Relaxed structures: TaMo3Se8

Biaxial strain was applied to TaMo3Se8 in the (0001) plane. Positive strain is tensile. The atoms and the rest of the lattice relaxed, so that the only stress is the imposed one.

TaMo3Se8 (P-6m2), -1.6% biaxial strain in the (0001) plane, relaxed in PBE+D3(BJ) (VASP):
{"group": "P-6m2", "cell": {"a": 3.264, "c": 25.504}, "sites": [["Mo", "1b", 0, 0, 0.5], ["Mo", "2h", "1/3", "2/3", 0.2505], ["Se", "2g", 0, 0, 0.1846], ["Se", "2g", 0, 0, 0.3163], ["Se", "2h", "1/3", "2/3", 0.0682], ["Se", "2h", "1/3", "2/3", 0.4341], ["Ta", "1a", 0, 0, 0]]}

TaMo3Se8 (P-6m2), -0.8% biaxial strain in the (0001) plane, relaxed in PBE+D3(BJ) (VASP) (doubtful):
{"group": "P-6m2", "cell": {"a": 3.291, "c": 25.407}, "sites": [["Mo", "1b", 0, 0, 0.5], ["Mo", "2h", "1/3", "2/3", 0.2505], ["Se", "2g", 0, 0, 0.1847], ["Se", "2g", 0, 0, 0.3163], ["Se", "2h", "1/3", "2/3", 0.0681], ["Se", "2h", "1/3", "2/3", 0.4342], ["Ta", "1a", 0, 0, 0]]}

TaMo3Se8 (P-6m2), +0.8% biaxial strain in the (0001) plane, relaxed in PBE+D3(BJ) (VASP):
{"group": "P-6m2", "cell": {"a": 3.344, "c": 25.281}, "sites": [["Mo", "1b", 0, 0, 0.5], ["Mo", "2h", "1/3", "2/3", 0.2509], ["Se", "2g", 0, 0, 0.1855], ["Se", "2g", 0, 0, 0.3162], ["Se", "2h", "1/3", "2/3", 0.0676], ["Se", "2h", "1/3", "2/3", 0.4346], ["Ta", "1a", 0, 0, 0]]}

TaMo3Se8 (P-6m2), +1.6% biaxial strain in the (0001) plane, relaxed in PBE+D3(BJ) (VASP):
{"group": "P-6m2", "cell": {"a": 3.37, "c": 25.206}, "sites": [["Mo", "1b", 0, 0, 0.5], ["Mo", "2h", "1/3", "2/3", 0.251], ["Se", "2g", 0, 0, 0.1858], ["Se", "2g", 0, 0, 0.3161], ["Se", "2h", "1/3", "2/3", 0.0675], ["Se", "2h", "1/3", "2/3", 0.4348], ["Ta", "1a", 0, 0, 0]]}

TaMo3Se8 (P-6m2), +1.6% biaxial strain in the (0001) plane, other dimensions held, relaxed in PBE+D3(BJ) (VASP):
{"group": "P-6m2", "cell": {"a": 3.37, "c": 25.351}, "sites": [["Mo", "1b", 0, 0, 0.5], ["Mo", "2h", "1/3", "2/3", 0.2509], ["Se", "2g", 0, 0, 0.186], ["Se", "2g", 0, 0, 0.3157], ["Se", "2h", "1/3", "2/3", 0.0671], ["Se", "2h", "1/3", "2/3", 0.4351], ["Ta", "1a", 0, 0, 0]]}
